Relaxed structures from a DFT study of Cd on Si's site in SiO2 (P3221)

They can include metastable forms and reference structures, such as a clean host or a free molecule. Learned potentials proposed many of the starting structures, and made any amorphous part.

A periodic cell (CdO48Si23, charge -1, net moment 1 μB), relaxed in HSE06:
72
Lattice="-4.9196 -8.521 0 -9.8392 0 0 0 0 -10.8317" pbc="T T T"
Si -8.473 -6.259 -10.813
Si -13.423 -6.223 -10.803
Si -6.148 -2.046 -10.806
O -11.943 -5.946 -10.246
O -9.536 -1.883 -10.171
O -4.694 -1.785 -10.168
O -7.063 -5.954 -10.096
O -9.506 -6.818 -9.728
O -7.131 -2.653 -9.681
O -2.213 -2.529 -9.748
O -4.59 -6.591 -9.599
Si -11.008 -6.69 -9.132
Si -8.606 -2.57 -9.029
Si -3.626 -2.219 -9.047
Si -6.024 -6.347 -8.917
O -11.559 -8.147 -8.847
O -9.218 -4.025 -8.635
O -6.473 -7.742 -8.251
O -4.087 -3.541 -8.263
O -3.459 -1.018 -7.999
O -10.941 -5.732 -7.812
O -6.017 -5.185 -7.79
O -8.667 -1.798 -7.647
Si -10.032 -4.503 -7.312
Cd -7.886 -0.003 -7.217
Si -2.504 -0.002 -7.215
Si -5.111 -4.025 -7.109
O -13.587 -6.728 -6.788
O -10.938 -3.338 -6.64
O -6.021 -2.796 -6.608
O -8.379 -7.501 -6.441
O -9.015 -4.984 -6.152
O -1.565 -0.786 -6.173
O -4.303 -4.508 -5.785
O -6.643 -0.381 -5.584
Si -10.949 -2.18 -5.508
Si -8.549 -6.312 -5.379
Si -3.689 -5.965 -5.401
Si -6.09 -1.834 -5.291
O -9.513 -1.937 -4.828
O -7.137 -6.006 -4.675
O -12.055 -5.884 -4.744
O -4.59 -1.705 -4.691
O -9.617 -6.756 -4.263
O -4.621 -6.66 -4.265
O -2.146 -2.576 -4.33
O -7.026 -2.578 -4.178
Si -11.069 -6.492 -3.622
Si -6.059 -6.49 -3.584
Si -8.508 -2.304 -3.623
Si -3.555 -2.27 -3.612
O -6.49 -7.911 -2.964
O -11.597 -7.826 -2.904
O -9.009 -3.669 -2.936
O -4.104 -3.624 -2.938
O -8.534 -1.109 -2.527
O -10.926 -5.391 -2.45
O -5.987 -5.399 -2.405
O -3.395 -1.167 -2.437
Si -9.967 -4.286 -1.803
Si -5.046 -4.248 -1.794
Si -7.608 -0.006 -1.796
Si -2.491 -0.006 -1.795
O -8.314 -7.366 -1.152
O -10.913 -3.137 -1.192
O -13.446 -7.419 -1.065
O -6.009 -3.146 -1.148
O -9.024 -4.907 -0.658
O -4.088 -4.86 -0.66
O -6.68 -0.712 -0.69
O -1.571 -0.623 -0.626
Si -10.979 -2.047 -0.012

A periodic cell (CdO48Si23, charge -4), relaxed in HSE06:
72
Lattice="-4.9196 -8.521 0 -9.8392 0 0 0 0 -10.8317" pbc="T T T"
Si -10.943 -2.033 -10.805
Si -8.551 -6.336 -10.696
Si -6.088 -1.588 -10.656
O -11.21 -8.47 -10.367
O -11.918 -6.128 -10.295
O -9.466 -1.88 -10.259
O -7.075 -6.009 -10.114
O -4.485 -1.508 -10.094
O -4.601 -6.575 -9.642
O -2.111 -2.465 -9.633
O -9.427 -6.904 -9.515
O -7.054 -2.317 -9.517
Si -11.081 -7.164 -9.225
Si -3.556 -2.134 -8.99
Si -6.021 -6.374 -8.939
Si -8.564 -2.309 -8.93
O -9.06 -3.834 -8.552
O -6.468 -7.768 -8.263
O -4.132 -3.487 -8.335
O -10.952 -5.645 -8.039
O -6.008 -5.195 -7.834
O -3.347 -1.081 -7.783
O -8.839 -1.38 -7.712
Si -10.057 -4.506 -7.455
Cd -12.383 -8.227 -7.447
Si -5.095 -4.032 -7.164
Si -2.362 -0.014 -7.111
O -11.002 -3.362 -6.731
O -6.033 -2.862 -6.584
O -4.142 -7.127 -6.438
O -8.177 -7.482 -6.309
O -9.082 -5.021 -6.221
O -1.457 -0.798 -6.043
O -4.203 -4.565 -5.931
O -6.642 -0.411 -5.568
Si -10.932 -2.287 -5.546
Si -8.563 -6.255 -5.364
Si -3.818 -6.061 -5.368
Si -6.09 -1.832 -5.304
O -9.484 -2.328 -4.885
O -12.128 -5.97 -4.784
O -4.553 -1.759 -4.752
O -7.252 -5.803 -4.533
O -9.658 -6.775 -4.305
O -2.149 -2.65 -4.347
O -6.979 -2.599 -4.148
O -4.691 -6.254 -3.997
Si -11.101 -6.453 -3.657
Si -8.474 -2.292 -3.645
Si -3.541 -2.254 -3.629
Si -6.161 -6.181 -3.404
O -8.68 -0.847 -2.953
O -11.58 -7.688 -2.765
O -6.5 -7.64 -2.804
O -4.172 -3.466 -2.803
O -10.856 -5.221 -2.634
O -8.874 -3.496 -2.647
O -3.297 -1.047 -2.58
O -6.191 -5.066 -2.245
Si -7.658 -0.111 -1.91
Si -7.411 -8.457 -1.763
Si -9.959 -4.25 -1.736
Si -5.018 -4.135 -1.582
O -6.884 -1.364 -1.306
O -8.411 -7.421 -1.071
O -10.983 -3.164 -1.126
O -13.513 -7.705 -0.978
O -3.947 -5.134 -0.913
O -9.165 -5.023 -0.578
O -1.577 -0.637 -0.641
O -5.61 -3.157 -0.526
Si -13.376 -6.399 -0.021

A periodic cell (CdO48Si23, charge -3, net moment 1 μB), relaxed in HSE06:
72
Lattice="-4.9196 -8.521 0 -9.8392 0 0 0 0 -10.8317" pbc="T T T"
Si -13.429 -6.285 -10.821
Si -8.521 -6.314 -10.772
Si -6.103 -1.597 -10.521
O -11.919 -6.226 -10.296
O -9.445 -1.929 -10.289
O -4.465 -1.621 -10.217
O -7.072 -5.985 -10.135
O -2.091 -2.504 -9.663
O -9.453 -6.892 -9.635
O -4.603 -6.605 -9.603
O -7.078 -2.515 -9.554
O -6.307 -0.153 -9.454
Si -11.034 -7.049 -9.135
Si -8.586 -2.438 -8.97
Si -3.544 -2.159 -9.043
Si -6.043 -6.36 -8.938
O -9.126 -3.954 -8.617
O -4.133 -3.491 -8.36
O -6.509 -7.748 -8.273
O -10.889 -5.793 -7.945
O -6.034 -5.169 -7.85
O -3.398 -1.051 -7.884
O -8.862 -1.539 -7.727
Cd -12.602 -8.327 -7.398
Si -10.007 -4.572 -7.409
Si -5.114 -4.011 -7.184
Si -2.406 -0.03 -7.15
O -10.952 -3.447 -6.689
O -6.042 -2.837 -6.605
O -4.223 -7.08 -6.46
O -8.203 -7.529 -6.291
O -8.987 -5.041 -6.221
O -1.494 -0.867 -6.137
O -4.222 -4.531 -5.948
O -6.535 -0.365 -5.672
Si -10.923 -2.304 -5.552
Si -3.815 -6.019 -5.404
Si -8.509 -6.285 -5.337
Si -6.056 -1.799 -5.332
O -12.087 -5.916 -4.929
O -9.484 -2.163 -4.867
O -4.536 -1.778 -4.744
O -7.183 -5.861 -4.522
O -2.13 -2.682 -4.359
O -9.642 -6.73 -4.288
O -6.976 -2.517 -4.162
O -4.607 -6.252 -3.994
Si -11.132 -6.429 -3.749
Si -8.475 -2.32 -3.634
Si -3.516 -2.278 -3.628
Si -6.08 -6.224 -3.393
O -11.729 -7.698 -2.993
O -6.408 -7.695 -2.819
O -8.905 -3.638 -2.81
O -4.127 -3.495 -2.785
O -8.631 -1.029 -2.67
O -10.96 -5.272 -2.625
O -3.256 -1.063 -2.595
O -6.11 -5.133 -2.212
Si -12.603 -8.485 -1.9
Si -7.361 -8.476 -1.787
Si -9.988 -4.288 -1.815
Si -5.064 -4.051 -1.572
O -10.953 -3.153 -1.197
O -13.571 -7.457 -1.107
O -8.359 -7.413 -1.125
O -6.661 -0.703 -0.955
O -5.883 -2.96 -0.803
O -9.163 -5.019 -0.651
O -4.02 -4.874 -0.63
O -1.562 -0.643 -0.628
Si -10.927 -2.057 -0.011

A periodic cell (CdO48Si23), relaxed in HSE06:
72
Lattice="-4.9196 -8.521 0 -9.8392 0 0 0 0 -10.8317" pbc="T T T"
Si -8.677 -6.332 -10.752
Si -6.141 -2.158 -10.784
Si -13.398 -6.339 -10.719
O -7.311 -5.964 -9.998
O -4.765 -1.81 -10.029
O -9.617 -1.723 -10.012
O -2.242 -2.568 -9.882
O -4.817 -6.55 -9.768
O -12.122 -6.512 -9.741
O -7.249 -2.688 -9.749
O -9.649 -7.009 -9.638
Si -3.587 -2.289 -9.052
Si -6.16 -6.322 -8.95
Si -8.673 -2.585 -8.993
Si -10.963 -6.925 -8.693
O -9.354 -4.047 -8.699
O -6.445 -7.758 -8.251
O -3.94 -3.678 -8.31
O -11.177 -8.469 -7.955
O -3.388 -1.11 -7.961
O -6.047 -5.167 -7.829
O -10.819 -5.828 -7.546
O -8.607 -1.957 -7.544
Si -9.974 -4.479 -7.263
Si -5.042 -4.072 -7.192
Si -2.49 -0.014 -7.222
Cd -8.901 -0.071 -7.126
O -13.55 -6.666 -6.873
O -5.871 -2.72 -6.88
O -10.965 -3.389 -6.587
O -6.33 -0.093 -6.49
O -8.299 -7.469 -6.431
O -8.843 -4.881 -6.178
O -1.464 -0.778 -6.229
O -4.37 -4.503 -5.78
Si -6.005 -1.614 -5.743
Si -3.725 -5.97 -5.452
Si -11.041 -2.208 -5.495
Si -8.476 -6.24 -5.392
O -4.674 -1.514 -4.825
O -12.124 -5.878 -4.729
O -9.671 -1.955 -4.721
O -7.146 -2.01 -4.669
O -7.116 -5.929 -4.597
O -4.663 -6.783 -4.387
O -9.632 -6.685 -4.371
O -2.33 -2.518 -4.412
Si -11.03 -6.347 -3.652
Si -8.446 -2.164 -3.719
Si -3.718 -2.172 -3.684
Si -6.025 -6.531 -3.572
O -6.586 -7.914 -2.977
O -4.222 -3.54 -2.995
O -8.657 -3.553 -2.889
O -11.461 -7.666 -2.825
O -10.809 -5.106 -2.657
O -8.411 -0.977 -2.638
O -3.528 -1.114 -2.478
O -5.759 -5.536 -2.336
Si -9.793 -4.15 -1.869
Si -12.387 -8.503 -1.802
Si -7.52 -8.505 -1.802
Si -4.861 -4.338 -1.746
O -10.67 -2.937 -1.277
O -8.457 -7.384 -1.127
O -13.347 -7.5 -0.998
O -5.87 -3.351 -0.991
O -3.744 -4.938 -0.709
O -6.587 -0.826 -0.747
O -9.183 -4.972 -0.625
O -1.659 -0.567 -0.63
Si -10.959 -1.958 -0.033

A periodic cell (CdO48Si23, charge +4), relaxed in DD-RSH-CAM:
72
Lattice="-4.9196 -8.521 0 -9.8392 0 0 0 0 -10.8317" pbc="T T T"
Si -8.558 -6.335 -10.694
O -9.707 -2.23 -10.483
O -7.206 -2.895 -10.274
O -12.15 -6.075 -10.085
O -4.79 -6.67 -9.996
Si -8.687 -3.35 -10.034
O -7.248 -5.915 -9.929
O -4.918 -1.653 -9.907
O -9.69 -6.84 -9.706
O -2.378 -2.355 -9.692
Si -11.089 -6.518 -9.028
Si -6.018 -6.45 -9.045
Si -3.745 -2.1 -8.931
O -9.024 -3.87 -8.588
O -6.468 -7.854 -8.445
O -11.411 -7.994 -8.275
O -4.153 -3.417 -8.16
O -10.901 -5.489 -7.834
O -5.694 -5.479 -7.827
O -3.543 -0.911 -7.808
O -12.65 -8.129 -7.621
Si -7.276 -8.46 -7.255
Si -9.934 -4.303 -7.345
O -7.767 -0.849 -7.197
Si -5.026 -4.229 -7.127
O -10.794 -3.131 -6.719
Cd -10.094 -8.363 -6.457
O -8.179 -7.342 -6.457
O -6.197 -3.297 -6.534
O -8.949 -4.857 -6.218
O -1.448 -0.653 -6.197
O -7.028 -0.851 -5.998
O -4.084 -4.605 -5.881
Si -11.016 -2.079 -5.545
Si -8.508 -6.126 -5.41
Si -6.424 -2.292 -5.357
O -5 -1.741 -4.792
O -2.478 -2.462 -4.676
O -9.815 -6.746 -4.645
O -9.766 -1.984 -4.596
O -7.289 -5.832 -4.479
Si -3.755 -5.131 -4.444
O -12.097 -5.555 -4.221
O -7.333 -2.753 -4.183
O -4.75 -6.27 -3.999
Si -3.765 -2.157 -3.826
Si -10.987 -6.491 -3.535
Si -8.703 -2.303 -3.477
Si -6.229 -6.307 -3.388
O -4.148 -3.786 -3.326
O -11.513 -7.913 -3.088
O -6.633 -7.747 -2.884
O -3.566 -1.062 -2.699
O -9.145 -3.556 -2.613
O -8.472 -1.069 -2.529
O -10.463 -5.727 -2.233
O -6.17 -5.181 -2.241
Si -12.432 -8.501 -1.897
Si -2.649 -0.004 -1.861
Si -4.993 -4.195 -1.847
Si -10.076 -4.328 -1.628
O -5.485 -2.795 -1.363
O -13.277 -7.306 -1.29
O -11.305 -3.479 -1.094
O -8.378 -7.373 -1.049
O -3.962 -4.853 -0.863
O -1.771 -0.856 -0.861
O -6.644 -0.614 -0.715
O -9.08 -4.717 -0.284
Si -3.629 -6.244 -0.139
Si -1.408 -2.195 -0.105
Si -6.076 -1.966 -0.12

A periodic cell (CdO48Si23, charge +3, net moment 1 μB), relaxed in DD-RSH-CAM:
72
Lattice="-4.9196 -8.521 0 -9.8392 0 0 0 0 -10.8317" pbc="T T T"
Si -8.523 -6.462 -10.783
Si -10.982 -2.092 -10.751
O -12.045 -5.974 -10.258
O -9.551 -1.713 -10.147
O -4.636 -1.657 -10.134
O -7.17 -6.155 -10.024
O -7.072 -2.54 -10.01
O -4.662 -6.571 -9.798
O -9.614 -6.944 -9.704
O -2.163 -2.352 -9.544
Si -11.014 -6.435 -9.183
Si -8.394 -2.214 -9.196
Si -6.009 -6.427 -8.99
Si -3.619 -2.095 -8.992
O -11.53 -7.898 -8.501
O -12.881 -8.26 -8.428
O -8.9 -3.454 -8.346
O -6.348 -7.782 -8.202
O -4.173 -3.349 -8.198
O -7.971 -1.046 -8.052
O -10.754 -5.372 -8.028
O -5.885 -5.279 -7.884
O -3.533 -0.869 -7.895
Si -9.874 -4.21 -7.336
Si -7.316 -8.459 -7.178
Si -5.131 -4.088 -7.177
Cd -10.249 -8.412 -6.856
O -10.855 -3.183 -6.625
O -6.196 -3.029 -6.574
O -8.341 -7.409 -6.445
O -8.96 -4.895 -6.219
O -1.617 -0.727 -6.069
O -4.282 -4.557 -5.9
O -6.933 -0.723 -5.697
Si -8.643 -6.191 -5.39
Si -11.025 -2.13 -5.449
Si -6.345 -2.221 -5.227
O -4.899 -1.814 -4.664
O -9.953 -6.734 -4.635
O -9.701 -1.951 -4.609
O -7.41 -5.971 -4.455
Si -3.914 -5.2 -4.521
O -2.395 -2.622 -4.509
O -12.259 -5.641 -4.43
O -4.876 -6.374 -4.101
O -7.285 -2.798 -4.128
Si -3.712 -2.311 -3.717
Si -11.161 -6.462 -3.595
Si -8.692 -2.378 -3.458
Si -6.319 -6.458 -3.41
O -4.223 -3.923 -3.311
O -11.693 -7.885 -3.132
O -6.662 -7.92 -2.919
O -9.199 -3.68 -2.742
O -3.495 -1.318 -2.517
O -8.463 -1.188 -2.438
O -10.813 -5.597 -2.321
O -6.222 -5.357 -2.244
Si -7.546 -0.016 -1.881
Si -5.104 -4.315 -1.846
Si -2.599 -0.165 -1.803
Si -10.003 -4.425 -1.603
O -5.659 -2.943 -1.345
O -13.363 -7.434 -1.168
O -8.411 -7.597 -1.067
O -4.024 -4.918 -0.885
O -10.939 -3.392 -0.838
O -1.632 -0.85 -0.767
O -6.493 -0.577 -0.816
O -9.013 -5.085 -0.559
Si -3.62 -6.259 -0.111
Si -5.967 -1.915 -0.147

A periodic cell (CdO48Si23, charge +2), relaxed in DD-RSH-CAM:
72
Lattice="-4.9196 -8.521 0 -9.8392 0 0 0 0 -10.8317" pbc="T T T"
Si -8.527 -6.418 -10.813
Si -10.976 -2.061 -10.763
O -12.091 -5.919 -10.272
O -9.543 -1.724 -10.156
O -4.65 -1.735 -10.135
O -7.187 -6.142 -10.018
O -7.087 -2.637 -10.023
O -9.645 -6.873 -9.758
O -4.691 -6.534 -9.721
O -2.166 -2.385 -9.579
Si -11.05 -6.408 -9.215
Si -8.394 -2.247 -9.205
Si -3.616 -2.143 -8.995
Si -6.054 -6.387 -8.938
O -12.902 -8.278 -8.552
O -11.545 -7.908 -8.639
O -8.923 -3.473 -8.347
O -4.137 -3.395 -8.179
O -6.399 -7.738 -8.146
O -7.974 -1.044 -8.131
O -10.801 -5.355 -8.05
O -5.946 -5.221 -7.856
O -3.537 -0.888 -7.944
Si -9.902 -4.221 -7.334
Si -7.382 -8.469 -7.165
Si -5.138 -4.061 -7.128
Cd -10.37 -8.509 -6.934
O -10.861 -3.175 -6.624
O -8.443 -7.451 -6.46
O -6.125 -2.97 -6.53
O -9.014 -4.939 -6.225
O -1.687 -0.747 -6.053
O -4.263 -4.623 -5.901
O -6.803 -0.61 -5.594
Si -8.653 -6.227 -5.396
Si -11.009 -2.127 -5.436
Si -6.311 -2.032 -5.22
O -7.313 -6.027 -4.6
O -9.664 -1.909 -4.646
O -4.798 -1.88 -4.631
O -9.855 -6.695 -4.469
O -12.218 -5.681 -4.452
Si -3.873 -5.24 -4.52
O -2.304 -2.665 -4.432
O -4.818 -6.417 -4.059
O -7.224 -2.753 -4.14
Si -3.653 -2.351 -3.683
Si -11.139 -6.455 -3.546
Si -6.303 -6.477 -3.466
Si -8.632 -2.343 -3.511
O -4.168 -3.977 -3.29
O -11.677 -7.823 -2.978
O -6.679 -7.917 -2.931
O -9.164 -3.656 -2.805
O -3.437 -1.365 -2.462
O -8.472 -1.178 -2.438
O -10.858 -5.509 -2.306
O -6.265 -5.346 -2.324
Si -5.128 -4.337 -1.892
Si -2.594 -0.153 -1.794
Si -7.571 -0.027 -1.82
Si -9.977 -4.365 -1.653
O -5.674 -2.966 -1.372
O -8.416 -7.572 -1.081
O -13.424 -7.501 -1.06
O -4.11 -4.973 -0.886
O -10.908 -3.317 -0.9
O -6.533 -0.626 -0.756
O -1.622 -0.776 -0.719
O -8.981 -5.037 -0.613
Si -3.676 -6.272 -0.07
Si -5.985 -1.979 -0.143

A periodic cell (CdO48Si23, charge +1, net moment 1 μB), relaxed in DD-RSH-CAM:
72
Lattice="-4.9196 -8.521 0 -9.8392 0 0 0 0 -10.8317" pbc="T T T"
Si -13.416 -6.268 -10.793
Si -10.948 -2.1 -10.756
O -11.969 -5.794 -10.34
O -6.936 -5.972 -10.178
O -4.626 -1.814 -10.214
O -9.521 -1.837 -10.105
O -9.443 -6.451 -9.868
O -7.057 -2.65 -9.88
O -2.174 -2.452 -9.63
O -4.532 -6.497 -9.537
Si -10.922 -6.415 -9.303
Si -8.451 -2.471 -9.143
O -11.383 -7.863 -8.973
Si -3.611 -2.137 -9.033
Si -5.991 -6.297 -8.929
O -8.955 -3.8 -8.448
O -6.539 -7.595 -8.185
O -4.108 -3.378 -8.175
O -3.53 -0.866 -8.081
O -10.872 -5.479 -7.967
O -8.812 -0.258 -7.952
O -5.936 -5.139 -7.817
O -8.262 -1.432 -7.85
Si -9.951 -4.35 -7.316
Si -7.509 -8.421 -7.24
Cd -11.365 -8.22 -7.061
Si -5.104 -3.988 -7.101
O -10.82 -3.165 -6.689
O -8.551 -7.48 -6.466
O -6.057 -2.859 -6.497
O -1.732 -0.728 -6.183
O -9.087 -4.971 -6.128
O -4.23 -4.552 -5.863
Si -11.009 -2.072 -5.544
Si -8.687 -6.311 -5.386
O -6.781 -0.538 -5.346
Si -6.245 -1.979 -5.15
O -9.647 -1.768 -4.794
O -7.3 -6.124 -4.637
Si -3.832 -5.214 -4.499
O -2.263 -2.619 -4.476
O -4.779 -1.884 -4.493
O -9.824 -6.743 -4.361
O -12.178 -5.687 -4.446
O -7.241 -2.734 -4.156
O -4.771 -6.425 -4.118
Si -8.671 -2.253 -3.624
Si -3.57 -2.346 -3.637
Si -11.123 -6.456 -3.492
Si -6.255 -6.524 -3.524
O -4.091 -3.994 -3.237
O -6.565 -7.973 -2.955
O -9.334 -3.552 -3.009
O -11.728 -7.772 -2.884
O -8.538 -1.125 -2.501
O -6.222 -5.393 -2.384
O -3.323 -1.384 -2.402
O -10.822 -5.497 -2.27
Si -5.116 -4.397 -1.857
Si -9.91 -4.311 -1.754
Si -2.484 -0.141 -1.771
Si -7.619 -0.042 -1.773
O -5.74 -3.07 -1.326
O -8.259 -7.499 -1.096
O -13.417 -7.547 -0.911
O -8.693 -4.898 -0.912
O -10.832 -3.325 -0.92
O -4.128 -5.042 -0.841
O -6.58 -0.748 -0.798
O -1.528 -0.769 -0.682
Si -8.316 -6.224 -0.108
Si -6.014 -2.044 -0.11

A periodic cell (CdO48Si23), relaxed in DD-RSH-CAM:
72
Lattice="-4.9196 -8.521 0 -9.8392 0 0 0 0 -10.8317" pbc="T T T"
Si -3.638 -6.268 -10.816
Si -6.177 -2.061 -10.829
O -12.011 -6.093 -10.203
O -9.607 -1.914 -10.095
O -4.795 -1.762 -10.096
O -7.086 -5.977 -10.046
O -2.299 -2.492 -9.855
O -9.537 -6.778 -9.796
O -7.205 -2.671 -9.783
O -4.631 -6.627 -9.625
Si -10.956 -6.586 -9.133
Si -3.641 -2.157 -9.079
Si -8.623 -2.619 -9.035
Si -6.021 -6.309 -8.905
O -11.508 -8.075 -8.662
O -9.208 -4.076 -8.658
O -4.015 -3.448 -8.23
O -6.436 -7.648 -8.144
O -3.415 -0.923 -8.098
O -5.931 -5.109 -7.857
O -10.88 -5.728 -7.809
O -8.61 -1.906 -7.659
Si -9.95 -4.519 -7.308
Cd -13.439 -8.52 -7.222
Si -2.474 0 -7.221
Si -5.03 -4.003 -7.135
O -13.546 -6.624 -6.782
O -10.846 -3.409 -6.588
O -5.958 -2.791 -6.634
O -8.333 -7.597 -6.343
O -1.52 -0.876 -6.297
O -8.936 -5.075 -6.214
O -4.286 -4.447 -5.787
O -6.584 -0.437 -5.766
Si -10.94 -2.213 -5.537
Si -8.557 -6.362 -5.364
Si -3.705 -5.907 -5.409
Si -6.034 -1.931 -5.311
O -9.551 -1.894 -4.817
O -12.121 -5.859 -4.671
O -7.213 -6.021 -4.595
O -4.614 -1.747 -4.648
O -2.164 -2.55 -4.396
O -9.707 -6.758 -4.34
O -4.683 -6.601 -4.337
O -7.092 -2.423 -4.243
Si -11.094 -6.459 -3.617
Si -6.061 -6.436 -3.581
Si -3.514 -2.251 -3.61
Si -8.556 -2.249 -3.626
O -11.626 -7.795 -2.913
O -6.43 -7.826 -2.906
O -9.001 -3.607 -2.939
O -4.012 -3.571 -2.877
O -10.843 -5.389 -2.467
O -5.928 -5.309 -2.467
O -8.521 -1.074 -2.547
O -3.32 -1.101 -2.523
Si -12.524 -8.518 -1.805
Si -9.901 -4.296 -1.816
Si -4.983 -4.224 -1.796
Si -2.421 -0.002 -1.807
O -5.918 -3.12 -1.155
O -13.439 -7.44 -1.064
O -8.241 -7.427 -1.087
O -10.84 -3.211 -1.139
O -8.936 -4.959 -0.738
O -4.091 -4.911 -0.667
O -6.713 -0.722 -0.693
O -1.501 -0.694 -0.713
Si -8.436 -6.276 -0.001
Si -10.979 -2.081 -0.029

A periodic cell (CdO48Si23, charge -1, net moment 1 μB), relaxed in DD-RSH-CAM:
72
Lattice="-4.9196 -8.521 0 -9.8392 0 0 0 0 -10.8317" pbc="T T T"
Si -8.448 -6.261 -10.827
Si -3.651 -6.294 -10.809
Si -6.184 -2.075 -10.795
O -12.031 -6.091 -10.186
O -9.616 -1.965 -10.187
O -4.797 -1.768 -10.074
O -7.104 -5.951 -10.038
O -2.315 -2.525 -9.85
O -9.534 -6.77 -9.777
O -7.225 -2.631 -9.732
O -4.665 -6.604 -9.634
Si -10.961 -6.585 -9.129
Si -3.646 -2.174 -9.053
Si -8.673 -2.562 -9.031
Si -6.037 -6.3 -8.884
O -11.504 -8.1 -8.759
O -9.214 -4.039 -8.636
O -6.477 -7.643 -8.159
O -4.047 -3.449 -8.201
O -3.393 -0.937 -8.091
O -10.898 -5.706 -7.817
O -5.963 -5.093 -7.846
O -8.79 -1.768 -7.722
Si -9.967 -4.499 -7.302
Si -2.468 -0.004 -7.205
Si -5.079 -3.98 -7.097
Cd -8.045 -0.073 -6.955
O -13.645 -6.7 -6.806
O -10.868 -3.401 -6.573
O -5.992 -2.783 -6.589
O -8.337 -7.582 -6.359
O -8.962 -5.074 -6.211
O -1.552 -0.866 -6.235
O -4.301 -4.483 -5.79
O -6.512 -0.381 -5.599
Si -3.744 -5.959 -5.452
Si -10.92 -2.204 -5.513
Si -8.57 -6.364 -5.369
Si -6.045 -1.819 -5.287
O -9.508 -1.927 -4.825
O -12.15 -5.917 -4.718
O -4.569 -1.794 -4.663
O -7.225 -6.023 -4.597
O -9.701 -6.753 -4.331
O -4.699 -6.618 -4.33
O -2.118 -2.56 -4.344
O -7.029 -2.539 -4.211
Si -11.115 -6.483 -3.655
Si -6.075 -6.441 -3.585
Si -8.487 -2.276 -3.645
Si -3.506 -2.269 -3.609
O -6.456 -7.827 -2.901
O -8.997 -3.597 -2.915
O -4.013 -3.577 -2.852
O -11.604 -7.764 -2.844
O -8.486 -1.08 -2.578
O -10.875 -5.364 -2.538
O -5.94 -5.32 -2.462
O -3.338 -1.113 -2.508
Si -9.939 -4.296 -1.846
Si -4.989 -4.239 -1.791
Si -7.593 -0.017 -1.799
Si -2.447 -0.004 -1.805
O -10.911 -3.23 -1.175
O -8.25 -7.416 -1.08
O -5.924 -3.171 -1.091
O -13.447 -7.495 -1.023
O -9.002 -4.971 -0.742
O -4.074 -4.948 -0.695
O -6.695 -0.757 -0.705
O -1.543 -0.704 -0.704
Si -11.018 -2.108 -0.054

A periodic cell (CdO48Si23, charge -2), relaxed in DD-RSH-CAM:
72
Lattice="-4.9196 -8.521 0 -9.8392 0 0 0 0 -10.8317" pbc="T T T"
Si -13.415 -6.258 -10.8
Si -8.444 -6.254 -10.824
Si -6.198 -2.025 -10.747
O -11.953 -5.973 -10.255
O -9.616 -1.981 -10.21
O -7.057 -5.954 -10.087
O -4.776 -1.736 -10.091
O -2.319 -2.523 -9.855
O -9.496 -6.723 -9.758
O -7.231 -2.557 -9.666
O -4.606 -6.561 -9.625
Si -10.988 -6.699 -9.165
Si -3.649 -2.156 -9.058
Si -8.698 -2.505 -8.99
O -11.473 -8.129 -8.886
Si -6.006 -6.306 -8.914
O -9.201 -4 -8.612
O -6.474 -7.652 -8.212
O -4.079 -3.43 -8.217
O -3.367 -0.947 -8.079
O -10.935 -5.713 -7.875
O -5.966 -5.103 -7.864
O -8.88 -1.673 -7.714
Si -10.007 -4.536 -7.339
Cd -7.76 -0.002 -7.218
Si -2.429 -0.006 -7.218
Si -5.085 -3.998 -7.107
O -3.994 -6.888 -6.689
O -10.886 -3.433 -6.576
O -6.012 -2.826 -6.562
O -8.273 -7.58 -6.35
O -8.989 -5.098 -6.238
O -1.554 -0.887 -6.232
O -4.258 -4.531 -5.846
O -6.528 -0.396 -5.567
Si -10.922 -2.229 -5.527
Si -8.554 -6.361 -5.383
Si -3.775 -6.024 -5.441
Si -6.058 -1.829 -5.28
O -12.136 -5.974 -4.788
O -9.522 -1.973 -4.816
O -4.567 -1.814 -4.688
O -7.22 -5.987 -4.594
O -2.13 -2.58 -4.35
O -9.677 -6.77 -4.34
O -4.678 -6.506 -4.194
O -7.027 -2.542 -4.185
Si -11.105 -6.485 -3.695
Si -8.489 -2.258 -3.641
Si -3.517 -2.276 -3.617
Si -6.101 -6.392 -3.539
O -6.471 -7.803 -2.9
O -8.969 -3.566 -2.874
O -11.589 -7.735 -2.839
O -4.083 -3.548 -2.841
O -10.869 -5.32 -2.619
O -8.504 -1.026 -2.614
O -3.333 -1.109 -2.53
O -6.028 -5.283 -2.399
Si -9.944 -4.29 -1.854
Si -12.514 -8.513 -1.808
Si -7.377 -8.519 -1.808
Si -5.03 -4.222 -1.75
O -10.932 -3.225 -1.197
O -8.259 -7.412 -1.088
O -13.426 -7.474 -1.012
O -5.949 -3.178 -0.999
O -9.009 -4.977 -0.762
O -6.688 -0.775 -0.765
O -4.067 -4.944 -0.717
O -1.554 -0.708 -0.712
Si -11.024 -2.114 -0.06
